Relaxed structures: HfSe3

Biaxial strain was applied to HfSe3 in the (001) plane. Positive strain is tensile. The atoms and the rest of the lattice relaxed, so that the only stress is the imposed one.

HfSe3 (P21/m), relaxed in r2SCAN+D3(BJ) (VASP):
{"group": "P2_1/m", "cell": {"a": 5.393, "b": 3.717, "c": 9.439, "beta": 97.62}, "sites": [["Hf", "2e", 0.2142, 0.75, 0.3434], ["Se", "2e", 0.0464, 0.75, 0.8259], ["Se", "2e", 0.2625, 0.25, 0.553], ["Se", "2e", 0.389, 0.25, 0.1694]]}

HfSe3 (P21/m), relaxed in LDA (GPAW):
{"group": "P2_1/m", "cell": {"a": 5.235, "b": 3.635, "c": 9.213, "beta": 97.12}, "sites": [["Hf", "2e", 0.2143, 0.75, 0.3368], ["Se", "2e", 0.0574, 0.75, 0.8303], ["Se", "2e", 0.2625, 0.25, 0.555], ["Se", "2e", 0.4054, 0.25, 0.1638]]}

HfSe3 (P21/m), -1% biaxial strain in the (001) plane, relaxed in r2SCAN+D3(BJ) (VASP):
{"group": "P2_1/m", "cell": {"a": 5.338, "b": 3.679, "c": 9.483, "beta": 97.57}, "sites": [["Hf", "2e", 0.2137, 0.75, 0.343], ["Se", "2e", 0.0499, 0.75, 0.8265], ["Se", "2e", 0.2627, 0.25, 0.5528], ["Se", "2e", 0.3903, 0.25, 0.1687]]}

HfSe3 (P21/m), -1% biaxial strain in the (001) plane, relaxed in rev-vdW-DF2 (VASP):
{"group": "P2_1/m", "cell": {"a": 5.335, "b": 3.678, "c": 9.463, "beta": 97.33}, "sites": [["Hf", "2e", 0.2141, 0.75, 0.3405], ["Se", "2e", 0.0546, 0.75, 0.8276], ["Se", "2e", 0.2626, 0.25, 0.554], ["Se", "2e", 0.3972, 0.25, 0.166]]}

HfSe3 (P21/m), -2% biaxial strain in the (001) plane, relaxed in r2SCAN+D3(BJ) (VASP):
{"group": "P2_1/m", "cell": {"a": 5.284, "b": 3.642, "c": 9.525, "beta": 97.46}, "sites": [["Hf", "2e", 0.2135, 0.75, 0.3425], ["Se", "2e", 0.0529, 0.75, 0.8269], ["Se", "2e", 0.2626, 0.25, 0.5526], ["Se", "2e", 0.392, 0.25, 0.1677]]}

HfSe3 (P21/m), -2% biaxial strain in the (001) plane, relaxed in rev-vdW-DF2 (VASP):
{"group": "P2_1/m", "cell": {"a": 5.281, "b": 3.641, "c": 9.493, "beta": 97.08}, "sites": [["Hf", "2e", 0.2144, 0.75, 0.3389], ["Se", "2e", 0.057, 0.75, 0.829], ["Se", "2e", 0.2623, 0.25, 0.5539], ["Se", "2e", 0.4025, 0.25, 0.165]]}

HfSe3 (P21/m), -3% biaxial strain in the (001) plane, relaxed in r2SCAN+D3(BJ) (VASP):
{"group": "P2_1/m", "cell": {"a": 5.23, "b": 3.605, "c": 9.568, "beta": 97.39}, "sites": [["Hf", "2e", 0.2132, 0.75, 0.342], ["Se", "2e", 0.0562, 0.75, 0.8274], ["Se", "2e", 0.2625, 0.25, 0.5525], ["Se", "2e", 0.3937, 0.25, 0.1667]]}

HfSe3 (P21/m), -3% biaxial strain in the (001) plane, relaxed in rev-vdW-DF2 (VASP):
{"group": "P2_1/m", "cell": {"a": 5.227, "b": 3.604, "c": 9.531, "beta": 97.08}, "sites": [["Hf", "2e", 0.2135, 0.75, 0.3377], ["Se", "2e", 0.0621, 0.75, 0.8297], ["Se", "2e", 0.2624, 0.25, 0.5537], ["Se", "2e", 0.4044, 0.25, 0.1636]]}

HfSe3 (P21/m), -3% biaxial strain in the (001) plane, relaxed in LDA (GPAW):
{"group": "P2_1/m", "cell": {"a": 5.077, "b": 3.526, "c": 9.342, "beta": 97.37}, "sites": [["Hf", "2e", 0.2104, 0.75, 0.3325], ["Se", "2e", 0.0769, 0.75, 0.8333], ["Se", "2e", 0.2629, 0.25, 0.5535], ["Se", "2e", 0.4115, 0.25, 0.1602]]}

HfSe3 (P21/m), -3% biaxial strain in the (001) plane, other dimensions held, relaxed in r2SCAN+D3(BJ) (VASP):
{"group": "P2_1/m", "cell": {"a": 5.23, "b": 3.605, "c": 9.435, "beta": 97.4}, "sites": [["Hf", "2e", 0.2133, 0.75, 0.3404], ["Se", "2e", 0.0571, 0.75, 0.8297], ["Se", "2e", 0.2628, 0.25, 0.5534], ["Se", "2e", 0.3927, 0.25, 0.1627]]}

HfSe3 (P21/m), -3% biaxial strain in the (001) plane, other dimensions held, relaxed in rev-vdW-DF2 (VASP):
{"group": "P2_1/m", "cell": {"a": 5.227, "b": 3.604, "c": 9.423, "beta": 97.29}, "sites": [["Hf", "2e", 0.2128, 0.75, 0.3363], ["Se", "2e", 0.0641, 0.75, 0.8321], ["Se", "2e", 0.2628, 0.25, 0.5545], ["Se", "2e", 0.4029, 0.25, 0.1609]]}
